Relaxed structures: FeP

Biaxial strain was applied to FeP in the (010) plane. Positive strain is tensile. The atoms and the rest of the lattice relaxed, so that the only stress is the imposed one.

FeP (Pnma), +1% biaxial strain in the (010) plane, spin-polarized, relaxed in PBEsol (VASP):
{"group": "Pnma", "cell": {"a": 5.154, "b": 2.979, "c": 5.773}, "sites": [["Fe", "4c", 0.0005, 0.75, 0.2022], ["P", "4c", 0.1916, 0.75, 0.5657]]}

FeP (Pnma), +2% biaxial strain in the (010) plane, spin-polarized, relaxed in PBEsol (VASP):
{"group": "Pnma", "cell": {"a": 5.205, "b": 2.953, "c": 5.83}, "sites": [["Fe", "4c", 0.001, 0.25, 0.7972], ["P", "4c", 0.1928, 0.75, 0.5651]]}

FeP (Pnma), +3% biaxial strain in the (010) plane, spin-polarized, relaxed in PBEsol (VASP):
{"group": "Pnma", "cell": {"a": 5.256, "b": 2.929, "c": 5.887}, "sites": [["Fe", "4c", 0.0027, 0.25, 0.7968], ["P", "4c", 0.1941, 0.75, 0.5647]]}

FeP (Pnma), +3% biaxial strain in the (010) plane, spin-polarized, relaxed in r2SCAN (VASP):
{"group": "Pnma", "cell": {"a": 5.322, "b": 3.01, "c": 5.918}, "sites": [["Fe", "4c", 0.002, 0.25, 0.7957], ["P", "4c", 0.1974, 0.75, 0.5672]]}

FeP (Pnma), +3% biaxial strain in the (010) plane, other dimensions held, spin-polarized, relaxed in PBEsol (VASP):
{"group": "Pnma", "cell": {"a": 5.256, "b": 3.007, "c": 5.887}, "sites": [["Fe", "4c", 0.003, 0.25, 0.7965], ["P", "4c", 0.1943, 0.75, 0.5664]]}
